Relaxed structures: Ag2BrI

In Ag2BrI, one Br atom in 7 was replaced by S, Cl or Se. All runs used one cell of 28 atoms, in which the atoms and the lattice relaxed.

S substituting for Br in Ag2BrI (R3m), 1 in 7, spin-polarized, relaxed in PBEsol (VASP):
{"group": "R3", "cell": {"a": 11.698, "c": 21.627}, "sites": [["Ag", "3a", 0, 0, 0.1103], ["Ag", "3a", 0, 0, 0.6279], ["Ag", "9b", 0.0448, 0.806, 0.2968], ["Ag", "9b", 0.0489, 0.8126, 0.7877], ["Ag", "9b", 0.1442, 0.4242, 0.1206], ["Ag", "9b", 0.164, 0.4557, 0.6316], ["Br", "9b", 0.0528, 0.8123, 0.6651], ["Br", "9b", 0.1379, 0.4258, 0.9981], ["I", "3a", 0, 0, 0.4995], ["I", "9b", 0.0436, 0.8112, 0.1683], ["I", "9b", 0.1423, 0.4253, 0.5027], ["S", "3a", 0, 0, 0.0002]]}

Cl substituting for Br in Ag2BrI (R3m), 1 in 7, relaxed in PBEsol (VASP):
{"group": "R3", "cell": {"a": 11.767, "c": 21.67}, "sites": [["Ag", "3a", 0, 0, 0.3704], ["Ag", "3a", 0, 0, 0.8831], ["Ag", "9b", 0.0461, 0.2379, 0.5446], ["Ag", "9b", 0.0462, 0.2308, 0.0366], ["Ag", "9b", 0.1423, 0.7141, 0.8788], ["Ag", "9b", 0.1452, 0.7158, 0.3719], ["Br", "9b", 0.0495, 0.2404, 0.6676], ["Br", "9b", 0.1418, 0.7152, 0.0016], ["Cl", "3a", 0, 0, 0.0013], ["I", "3a", 0, 0, 0.4986], ["I", "9b", 0.0473, 0.2366, 0.1645], ["I", "9b", 0.1447, 0.7143, 0.4999]]}

Se substituting for Br in Ag2BrI (R3m), 1 in 7, spin-polarized, relaxed in PBEsol (VASP):
{"group": "R3", "cell": {"a": 11.77, "c": 21.595}, "sites": [["Ag", "3a", 0, 0, 0.1181], ["Ag", "3a", 0, 0, 0.6273], ["Ag", "9b", 0.0427, 0.8041, 0.2966], ["Ag", "9b", 0.047, 0.813, 0.7877], ["Ag", "9b", 0.1439, 0.4255, 0.1202], ["Ag", "9b", 0.1569, 0.4471, 0.6311], ["Br", "9b", 0.0501, 0.8122, 0.6649], ["Br", "9b", 0.139, 0.4294, 0.9975], ["I", "3a", 0, 0, 0.499], ["I", "9b", 0.0444, 0.8077, 0.1678], ["I", "9b", 0.141, 0.4256, 0.5021], ["Se", "3a", 0, 0, 0.0016]]}
